LiPdSn2 (Fm-3m)

LiPdSn2 was built from LiPdGa2 (Fm-3m) by replacing Ga by Sn.

How was it computed?
Structure relaxed by PBEsol in the program GPAW. Relaxed separately: the machine-learned potential MACE-MPA-0, r2SCAN (GPAW) and LDA (VASP).

Computing times, on virtual CPUs of a shared Intel Xeon server
Method | k-points | One run
PBEsol (GPAW) | 11×11×11 | 1.7 min on 2 CPUs
LDA (VASP) | 11×11×11 | not given
r2SCAN (GPAW) | 11×11×11 | 4 min on 4 CPUs
MACE-MPA-0 | n/a | under 1 s on 1 CPU
One run is the wall time to compute the 4-atom cell from scratch, at fixed geometry with those k-points, plus any analysis of its bands, orbitals and charges, which differs between methods.

A machine-learned potential finds that this structure, once disturbed, distorts and gains at least 7 meV per atom. The Fermi velocity is from interpolated bands, which at times puts it 10 to 20% too low. The density of states is a broadened average over interpolated bands, and can be 20% or more from the value at the Fermi level itself.

Where are the atoms?
The crystal is cubic, Fm-3m (No. 225), with a = 6.679 Å. Its sites are Li 4b (0, 0, 1/2); Sn 8c (1/4, 1/4, 1/4); Pd 4a (0, 0, 0).

What does the calculation predict?
Property | PBEsol | MACE-MPA-0 | r2SCAN | LDA
Formation energy (eV/atom) | −0.408 | −0.386 | n/a | −0.419
Volume per atom (Å³) | 18.62 | 19.78 | 19.10 | 18.08
Bulk modulus (GPa) | n/a | 67 | n/a | n/a
Density of states at E_F (states/eV per atom) | 0.46 | n/a | 0.44 | 0.44
Shear modulus (GPa) | n/a | 13 | n/a | n/a
Debye temperature from elasticity (K) | n/a | 165 | n/a | n/a
Highest phonon at Γ (cm⁻¹) | 275 | 226 | 264 | 265
Mean Fermi velocity (10⁵ m/s) | 7.8 | n/a | 8.3 | 7.9

It has no band gap in PBEsol, and the states at the Fermi level are mainly Pd d, Sn p and Sn s.

What is known of its stability?
At 0 K, PBEsol finds no imaginary vibration at the zone centre, though MACE-MPA-0 finds it unstable, with imaginary vibration in a supercell of 32 atoms (down to 51i cm⁻¹).